Relaxed structures: Mn2Au3

One point defect at a time was put into Mn2Au3: Mn vacancy; Au vacancy (10-fold site); Mn-on-Au antisite (14-fold site). The perfect cell has 30 atoms. Its lattice was held, and the atoms relaxed.

Mn2Au3 (Fmmm), spin-polarized, relaxed in PBEsol:
{"group": "Fmmm", "cell": {"a": 4.689, "b": 4.69, "c": 14.38}, "sites": [["Au", "4a", 0, 0, 0], ["Au", "8i", 0, 0, 0.1956], ["Mn", "8i", 0, 0, 0.4008]]}

A neutral Mn vacancy in Mn2Au3 (Fmmm), 30-atom cell, spin-polarized, relaxed in PBEsol:
29
Lattice="-6.6325 0.0007 0 -1.6576 -4.9742 7.19 1.6576 4.9742 7.19" pbc="T T T"
Au 0.023 0.068 2.845
Au -3.353 0.1 2.881
Au -4.974 -1.658 4.378
Au -1.658 -1.658 4.373
Au -5.078 1.819 4.427
Au -1.567 1.795 4.416
Mn -6.62 -3.468 5.753
Mn -3.322 -3.343 5.752
Mn 0.006 0.027 5.752
Mn -3.328 0.153 5.753
Mn -3.317 3.317 5.799
Au -4.974 -1.658 7.145
Au -1.658 -1.658 7.107
Au -5.094 1.799 7.199
Au -1.535 1.795 7.186
Au -1.539 4.835 7.199
Au 1.535 4.837 7.186
Mn -6.626 -3.386 8.493
Mn -3.322 0.071 8.493
Mn -3.329 -3.329 8.575
Mn -6.62 0.013 8.575
Mn -3.317 3.317 8.667
Mn 0 3.316 8.849
Au -1.658 -1.658 9.845
Au -4.974 -1.658 9.955
Au -1.681 1.59 10.035
Au -4.938 1.559 10.071
Au -3.213 -0.16 11.617
Au -0.091 -0.136 11.606

A neutral Au vacancy (10-fold site) in Mn2Au3 (Fmmm), 30-atom cell, spin-polarized, relaxed in PBEsol:
{"group": "C2/m", "cell": {"a": 10.486, "b": 14.38, "c": 6.632, "beta": 108.42}, "sites": [["Au", "2c", 0, 0, 0.5], ["Au", "4g", 0, 0.195, 0], ["Au", "4h", 0, 0.196, 0.5], ["Au", "4i", 0.1695, 0.5, 0.8342], ["Au", "4i", 0.1727, 0.5, 0.3379], ["Au", "8j", 0.1677, 0.305, 0.8337], ["Au", "8j", 0.1689, 0.306, 0.3351], ["Mn", "4g", 0, 0.4028, 0], ["Mn", "4h", 0, 0.4017, 0.5], ["Mn", "8j", 0.1588, 0.0971, 0.3197], ["Mn", "8j", 0.1606, 0.0975, 0.8386]]}

A neutral Mn-on-Au antisite (14-fold site) in Mn2Au3 (Fmmm), 30-atom cell, spin-polarized, relaxed in PBEsol:
30
Lattice="-6.6325 0.0007 0 -1.6576 -4.9742 7.19 1.6576 4.9742 7.19" pbc="T T T"
Au -6.593 0 0.001
Au -3.377 -0.001 0.006
Au -0.018 0.032 2.809
Au -3.319 0.039 2.851
Au -1.582 1.755 4.349
Au -4.974 -1.658 4.365
Au -1.658 -1.658 4.39
Au -5.05 1.741 4.353
Mn -6.646 -3.321 5.734
Mn -3.303 0.006 5.734
Mn -3.317 3.317 5.737
Mn -3.312 -3.337 5.772
Mn -0.004 0.021 5.772
Mn 0 3.316 5.883
Au -4.974 -1.658 7.162
Au -1.658 -1.658 7.249
Au -4.914 1.66 7.196
Au -1.698 1.66 7.191
Mn -3.361 -3.36 8.564
Mn -6.65 -3.285 8.639
Mn -6.588 0.045 8.564
Mn -3.299 -0.031 8.639
Mn 0 3.316 8.626
Mn -3.317 3.317 8.677
Au -4.974 -1.658 9.973
Mn -1.658 -1.658 9.961
Au -4.972 1.62 10.041
Au -1.64 1.626 9.999
Au -3.241 -0.082 11.543
Au -0.076 -0.096 11.539
